Monoclinic Ba4Fe2O7 from first principles

The starting structure is that of Sr4Cu2O7 (P21/c), with Cu replaced by Fe, and Sr replaced by Ba.

Method
VASP relaxed the atoms and the lattice in PBE+U, with PBE PAW potentials (O, Fe_pv, Ba_sv_GW), a 520 eV cutoff, Gaussian smearing of 0.05 eV, U = 5.3 eV on Fe d and 4×4×2 k-points along the computed cell's own vectors. r2SCAN was run once at that geometry, with no U, from the same starting spins. The spins are collinear and spin–orbit coupling is left out, so no moment has an orbital part. An atom's moment is the part within a sphere round it, so the atoms' moments needn't add up to the cell's. In a test, such moments on V to Ni lay typically 0.2 to 0.4 μB from measured ordered moments. In a test, a search of spin orders like the one below ended with antiparallel spins for three in four known antiferromagnets, and with parallel ones for seven in eight ferromagnets.

Computing times, on virtual CPUs of a shared Intel Xeon server
Method | k-points | Work | Runs | Total CPU time
PBE+U (VASP) | 4×4×2 | 1 cell of 26 atoms, relaxed | 6 | 8.3 h
r2SCAN (VASP) | 4×4×2 | 1 cell of 26 atoms, fixed geometry | 1 | 2.4 h
A total includes any relaxation, mostly from another method's geometry, and further runs for band edges, spin states, other properties or references, whose cells and meshes can differ.

The PBE+U formation energy is against the pure elements, each relaxed by the same method but with no U on Fe. It includes the fitted corrections of Wang et al. (2021) that the Materials Project uses: −0.687 eV for each O and −2.256 eV for each Fe. In a test on known compounds, such values lay typically 0.05 eV per atom from measured enthalpies, and over 0.18 in one case of ten. It doesn't show whether the crystal is stable against other compounds.

Structure
The crystal is monoclinic (P21/c). Its 26-atom cell in POSCAR format:
Ba4Fe2O7
1.0
7.1898 0 -0.0068
0 5.8157 0
-4.6252 0 10.5465
O Fe Ba
14 4 8
Direct
0.7021 0.7161 0.3164
0.2999 0.7251 0.4652
0.0026 0.4925 0.2608
0 0 0.5
0 0.5 0
0.9974 0.9925 0.2392
0.7001 0.2749 0.5348
0.9974 0.5075 0.7392
0.2979 0.2161 0.1836
0.2999 0.7749 0.9652
0.7021 0.7839 0.8164
0.7001 0.2251 0.0348
0.2979 0.2839 0.6836
0.0026 0.0075 0.7608
0.0006 0.7743 0.3654
0.9994 0.2257 0.6346
0.0006 0.7257 0.8654
0.9994 0.2743 0.1346
0.7063 0.7511 0.5518
0.2935 0.7426 0.1989
0.7063 0.7489 0.0518
0.7065 0.2426 0.3011
0.2937 0.2489 0.4482
0.2935 0.7574 0.6989
0.7065 0.2574 0.8011
0.2937 0.2511 0.9482

Spin moments in μB, in the same order of atoms:
PBE+U: 0.10 0.10 −0.06 0.00 0.00 0.06 −0.10 0.06 −0.10 0.10 0.10 −0.10 −0.10 −0.06 4.14 −4.14 4.14 −4.14 0.00 0.00 0.00 0.00 0.00 0.00 0.00 0.00
r2SCAN: 0.13 0.13 −0.09 0.00 0.00 0.09 −0.13 0.09 −0.13 0.13 0.13 −0.13 −0.13 −0.09 3.89 −3.89 3.89 −3.89 0.00 0.00 0.00 0.00 0.00 0.00 0.00 0.00

Results
Net spin moment of the 26-atom cell: PBE+U gives 0.00 μB, r2SCAN gives 0.00 μB
Formation energy: PBE+U gives −2.550 eV/atom
Volume: PBE+U gives 16.95 Å³ per atom

In PBE+U the state given has antiparallel spins that cancel, and a gap at the computed k-points. Its spins started with sizes of 5 μB on Fe. The crystal was first relaxed from a start with parallel spins, and two other patterns of signs were then tried at that geometry. The lower lay 150 meV per atom of Fe below the first state, so it was relaxed in its turn and is the one given. The first had parallel spins, with a net moment of 20.00 μB for this cell. An order that wasn't tried may lie lower. The relaxation kept the symmetry of the atoms and their starting spins. Any distortions of under 0.02 Å were then averaged out.